Relaxed structures: Mg4S2SeTe

In Mg4S2SeTe, one S atom in 8 (site 1 of 2) was replaced by P, As or Br. All runs used one cell of 32 atoms, in which the atoms and the lattice relaxed.

Mg4S2SeTe (Imma), relaxed in PBEsol (VASP):
{"group": "Imma", "cell": {"a": 7.7, "b": 10.876, "c": 7.703}, "sites": [["Mg", "4e", 0, 0.25, 0.0187], ["Mg", "4e", 0, 0.25, 0.4826], ["Mg", "8g", 0.25, 0.0087, 0.25], ["S", "4b", 0, 0, 0.5], ["S", "4c", 0.25, 0.25, 0.25], ["Se", "4a", 0, 0, 0], ["Te", "4d", 0.25, 0.25, 0.75]]}

P substituting for S (site 1 of 2) in Mg4S2SeTe (Imma), 1 in 8, spin-polarized, relaxed in PBEsol (VASP):
{"group": "P2/m", "cell": {"a": 7.81, "b": 7.568, "c": 10.919, "beta": 90.07}, "sites": [["Mg", "2m", 0.0233, 0, 0.759], ["Mg", "2m", 0.4776, 0, 0.7506], ["Mg", "2n", 0.0251, 0.5, 0.7506], ["Mg", "2n", 0.478, 0.5, 0.7512], ["Mg", "4o", 0.247, 0.2438, 0.9914], ["Mg", "4o", 0.2497, 0.2495, 0.5095], ["P", "1a", 0, 0, 0], ["S", "1c", 0, 0, 0.5], ["S", "1e", 0.5, 0.5, 0], ["S", "1h", 0.5, 0.5, 0.5], ["S", "4o", 0.2525, 0.2516, 0.7477], ["Se", "1b", 0, 0.5, 0], ["Se", "1d", 0.5, 0, 0], ["Se", "1f", 0, 0.5, 0.5], ["Se", "1g", 0.5, 0, 0.5], ["Te", "4o", 0.2497, 0.2517, 0.2517]]}

As substituting for S (site 1 of 2) in Mg4S2SeTe (Imma), 1 in 8, spin-polarized, relaxed in PBEsol (VASP):
{"group": "P2/m", "cell": {"a": 7.783, "b": 7.644, "c": 10.917, "beta": 90.5}, "sites": [["As", "1a", 0, 0, 0], ["Mg", "2m", 0.026, 0, 0.7487], ["Mg", "2m", 0.482, 0, 0.7501], ["Mg", "2n", 0.0244, 0.5, 0.7499], ["Mg", "2n", 0.4833, 0.5, 0.7451], ["Mg", "4o", 0.2509, 0.2506, 0.5078], ["Mg", "4o", 0.2549, 0.2518, 0.989], ["S", "1c", 0, 0, 0.5], ["S", "1e", 0.5, 0.5, 0], ["S", "1h", 0.5, 0.5, 0.5], ["S", "4o", 0.2556, 0.2528, 0.7462], ["Se", "1b", 0, 0.5, 0], ["Se", "1d", 0.5, 0, 0], ["Se", "1f", 0, 0.5, 0.5], ["Se", "1g", 0.5, 0, 0.5], ["Te", "4o", 0.2467, 0.2507, 0.2494]]}

Br substituting for S (site 1 of 2) in Mg4S2SeTe (Imma), 1 in 8, relaxed in PBEsol (VASP):
{"group": "P2/m", "cell": {"a": 7.763, "b": 7.773, "c": 10.94, "beta": 90.29}, "sites": [["Br", "1g", 0.5, 0, 0.5], ["Mg", "2m", 0.0177, 0, 0.7505], ["Mg", "2m", 0.4784, 0, 0.7714], ["Mg", "2n", 0.0141, 0.5, 0.7598], ["Mg", "2n", 0.4806, 0.5, 0.7506], ["Mg", "4o", 0.233, 0.2668, 0.5114], ["Mg", "4o", 0.2472, 0.2527, 0.9932], ["S", "1b", 0, 0.5, 0], ["S", "1d", 0.5, 0, 0], ["S", "1f", 0, 0.5, 0.5], ["S", "4o", 0.2488, 0.2499, 0.7501], ["Se", "1a", 0, 0, 0], ["Se", "1c", 0, 0, 0.5], ["Se", "1e", 0.5, 0.5, 0], ["Se", "1h", 0.5, 0.5, 0.5], ["Te", "4o", 0.253, 0.2481, 0.2531]]}
